Relaxed structures: ScAlO3

In ScAlO3, one Sc atom in 8 was replaced by Mg, Ti or Hf. All runs used one cell of 40 atoms, in which the atoms and the lattice relaxed.

Mg substituting for Sc in ScAlO3 (R3c), 1 in 8, spin-polarized, relaxed in PBEsol (VASP):
{"group": "R3", "cell": {"a": 10.142, "c": 13.069}, "sites": [["Al", "3a", 0, 0, 0.3491], ["Al", "3a", 0, 0, 0.8503], ["Al", "9b", 0.0046, 0.5021, 0.8507], ["Al", "9b", 0.1667, 0.8306, 0.6849], ["Mg", "3a", 0, 0, 0.1378], ["O", "9b", 0.0055, 0.3082, 0.0888], ["O", "9b", 0.0064, 0.6968, 0.5882], ["O", "9b", 0.0069, 0.1982, 0.5879], ["O", "9b", 0.0081, 0.8124, 0.0883], ["O", "9b", 0.0235, 0.8638, 0.7541], ["O", "9b", 0.0235, 0.1612, 0.2582], ["O", "9b", 0.1737, 0.1416, 0.4226], ["O", "9b", 0.1749, 0.0325, 0.92], ["Sc", "3a", 0, 0, 0.6317], ["Sc", "9b", 0.0012, 0.5004, 0.1326], ["Sc", "9b", 0.0021, 0.5005, 0.6341]]}

Ti substituting for Sc in ScAlO3 (R3c), 1 in 8, spin-polarized, relaxed in PBEsol (VASP):
{"group": "R3", "cell": {"a": 10.118, "c": 13.17}, "sites": [["Al", "3a", 0, 0, 0.3523], ["Al", "3a", 0, 0, 0.8508], ["Al", "9b", 0.0012, 0.5003, 0.8504], ["Al", "9b", 0.1668, 0.3349, 0.6844], ["O", "9b", 0.0066, 0.6969, 0.5885], ["O", "9b", 0.0068, 0.1977, 0.5882], ["O", "9b", 0.007, 0.815, 0.0885], ["O", "9b", 0.0081, 0.311, 0.0878], ["O", "9b", 0.0218, 0.1574, 0.2541], ["O", "9b", 0.0249, 0.8645, 0.7549], ["O", "9b", 0.1748, 0.0319, 0.9206], ["O", "9b", 0.1749, 0.1442, 0.4214], ["Sc", "3a", 0, 0, 0.6341], ["Sc", "9b", 0.0019, 0.501, 0.6342], ["Sc", "9b", 0.167, 0.8329, 0.4676], ["Ti", "3a", 0, 0, 0.1413]]}

Hf substituting for Sc in ScAlO3 (R3c), 1 in 8, spin-polarized, relaxed in PBEsol (VASP):
{"group": "R3", "cell": {"a": 10.158, "c": 13.184}, "sites": [["Al", "3a", 0, 0, 0.3533], ["Al", "3a", 0, 0, 0.8517], ["Al", "9b", 0.0014, 0.4995, 0.35], ["Al", "9b", 0.1682, 0.8309, 0.1842], ["Hf", "3a", 0, 0, 0.1338], ["O", "9b", 0.0056, 0.8095, 0.0888], ["O", "9b", 0.0069, 0.1979, 0.5887], ["O", "9b", 0.0073, 0.6989, 0.5884], ["O", "9b", 0.0087, 0.3087, 0.0882], ["O", "9b", 0.0256, 0.1575, 0.2521], ["O", "9b", 0.0263, 0.8661, 0.7557], ["O", "9b", 0.1736, 0.0326, 0.9228], ["O", "9b", 0.1741, 0.1435, 0.4209], ["Sc", "3a", 0, 0, 0.6357], ["Sc", "9b", 0.1669, 0.8331, 0.9671], ["Sc", "9b", 0.1674, 0.3356, 0.4681]]}
